Relaxed structures: Al4P2AsSb

Hydrostatic pressure was applied to Al4P2AsSb. The atoms and the lattice relaxed at each pressure.

Al4P2AsSb (Pmm2), at 2 GPa, relaxed in PBEsol (GPAW):
{"group": "Pmm2", "cell": {"a": 3.991, "b": 7.993, "c": 5.631}, "sites": [["Al", "1a", 0, 0, 0.7502], ["Al", "1b", 0, 0.5, 0.7116], ["Al", "2h", 0.5, 0.2359, 0.2685], ["As", "1c", 0.5, 0, 0.999], ["P", "2g", 0, 0.2411, 0.5004], ["Sb", "1d", 0.5, 0.5, 0.0014]]}

Al4P2AsSb (Pmm2), at 4 GPa, relaxed in PBEsol (GPAW):
{"group": "Pmm2", "cell": {"a": 3.961, "b": 7.932, "c": 5.585}, "sites": [["Al", "1a", 0, 0, 0.7504], ["Al", "1b", 0, 0.5, 0.7108], ["Al", "2h", 0.5, 0.2357, 0.2688], ["As", "1c", 0.5, 0, 0.9987], ["P", "2g", 0, 0.2409, 0.5005], ["Sb", "1d", 0.5, 0.5, 0.0016]]}

Al4P2AsSb (Pmm2), at 8 GPa, relaxed in PBEsol (GPAW):
{"group": "Pmm2", "cell": {"a": 3.908, "b": 7.828, "c": 5.504}, "sites": [["Al", "1a", 0, 0, 0.7507], ["Al", "1b", 0, 0.5, 0.7094], ["Al", "2h", 0.5, 0.2355, 0.2692], ["As", "1c", 0.5, 0, 0.9983], ["P", "2g", 0, 0.2406, 0.5006], ["Sb", "1d", 0.5, 0.5, 0.0019]]}
